Crystal record: BiInIBr5 (P1)

BiInIBr5 was built from BiInI6 (R3; itself made from BiI3 by substitution) by replacing 83.3% of the I by Br in an ordered pattern.

Structure relaxed by rVV10 in our DFT code. Also run on that structure: the hybrid PBE0@PBE (GPAW) and r2SCAN+rVV10 (our DFT code).

Computing times, on virtual CPUs of a shared Intel Xeon (Granite Rapids) server
Method | k-points | One run
rVV10 (our DFT code) | 5×5×5 | 3.3 min on 2 CPUs
r2SCAN+rVV10 (our DFT code) | 5×5×5 | 3.6 min on 1 CPU
PBE0@PBE (GPAW) | 3×3×3 | not given
One run is the wall time to compute the 8-atom cell from scratch, at fixed geometry with those k-points, plus any analysis of its bands, orbitals and charges, which differs between methods.

The PBE0@PBE k-mesh misses a band edge, which was reached by a step of 0.12 eV along the rVV10 bands. Spin-orbit coupling is left out of the properties listed below, though the crystal holds Bi and I. The formation energy's elemental references include the Br2 molecule and the I2 molecule. The geometry comes from the rVV10 functional, which tends to make lattice constants too large, by up to about 3%.

Property | Method and value
Band gap (eV) | rVV10 gives 1.99, PBE0@PBE gives 3.78, r2SCAN+rVV10 gives 2.51
Formation energy (eV/atom) | rVV10 gives −1.014
Volume per atom (Å³) | rVV10 gives 34.90
Harmonic-mean electron mass (m_e) | rVV10 gives 1.135

In rVV10 the gap is indirect; the valence edge is mainly I p and Br p; the conduction edge is mainly In s and Br p. Local-orbital LDA in the program SIESTA disagrees on the volume per atom, giving 31.86 Å³.

Its rVV10 energy of mixing from BiInI6 and BiInBr6 in the R3 structure is +3 meV/atom.

The crystal is triclinic (P1). Its primitive cell in extended XYZ format, in Å:
8
Lattice="3.5367 2.0179 6.3713 -3.5209 2.0744 6.3464 0.0575 -4.1679 6.3809" pbc="T T T"
In 0.024 -0.033 6.384
Br -1.088 1.925 7.986
Br -1.132 -1.916 8.024
Br -2.427 0.037 11.138
Br 1.323 2.009 11.125
Br 2.252 -0.037 8.017
I 1.327 -2.244 10.987
Bi 0.014 -0.044 12.733